Relaxed structures: PuCl3

In a sheet of PuCl3, one Cl atom in 24 (2-fold site) was replaced by S or Te. All runs used one cell of 32 atoms, in which the atoms and the in-plane lattice relaxed.

S substituting for Cl (2-fold site) in a sheet of PuCl3, 1 in 24, spin-polarized, relaxed in PBEsol:
32
Lattice="8.4403 7.6719 0 -8.4403 7.6719 0 0 0 17.2679" pbc="T T F"
Cl -2.12 3.837 6.591
Cl -2.1 7.67 6.591
Cl 6.32 7.67 6.591
Cl -2.1 11.509 6.591
Cl 0.572 1.918 7.407
Cl 0.574 5.743 7.434
Cl 3.646 5.743 7.434
Cl -4.794 5.764 7.434
Cl -4.792 9.59 7.407
Cl 0.575 9.59 7.431
Cl 3.645 9.59 7.431
Cl 0.574 13.436 7.434
Pu -2.104 1.918 8.455
Pu -2.11 5.754 8.456
Pu 6.33 5.754 8.456
Pu -2.116 9.59 8.455
Pu 2.11 3.784 8.849
Pu -6.33 7.724 8.849
Pu 2.11 7.658 8.818
Pu 2.11 11.521 8.818
Cl -3.649 3.837 9.847
Cl -0.584 3.833 9.843
Cl -3.636 7.675 9.843
Cl -0.571 7.671 9.847
Cl 4.791 7.671 9.847
Cl 7.856 7.675 9.843
Cl -3.636 11.505 9.843
Cl -0.571 11.508 9.847
S 2.11 1.918 10.557
Cl 2.11 5.743 10.682
Cl -6.33 5.765 10.682
Cl 2.11 9.59 10.671

Te substituting for Cl (2-fold site) in a sheet of PuCl3, 1 in 24, spin-polarized, relaxed in PBEsol:
32
Lattice="8.4461 7.7087 0 -8.4461 7.7087 0 0 0 17.2679" pbc="T T F"
Cl -2.091 3.848 6.58
Cl -2.132 7.715 6.58
Cl 6.355 7.715 6.58
Cl -2.132 11.557 6.58
Cl -4.798 5.779 7.406
Cl 0.575 5.784 7.406
Cl 3.648 5.784 7.406
Cl 0.572 9.636 7.39
Cl 3.651 9.636 7.39
Cl 0.575 13.488 7.406
Cl 0.583 1.927 7.475
Cl -4.806 9.636 7.475
Pu -2.112 5.782 8.434
Pu 6.335 5.782 8.434
Pu -2.1 9.636 8.445
Pu 6.323 9.636 8.445
Pu 2.112 3.863 8.83
Pu -6.335 7.7 8.83
Pu 2.112 7.713 8.78
Pu 2.112 11.559 8.78
Cl -3.657 3.855 9.821
Cl -0.589 3.867 9.832
Cl -3.634 7.697 9.832
Cl -0.566 7.708 9.821
Cl 4.789 7.708 9.821
Cl 7.857 7.697 9.832
Cl -3.634 11.575 9.832
Cl -0.566 11.564 9.821
Cl 2.112 9.636 10.642
Cl 2.112 5.808 10.66
Cl 2.112 13.464 10.66
Te 2.112 1.927 11.063
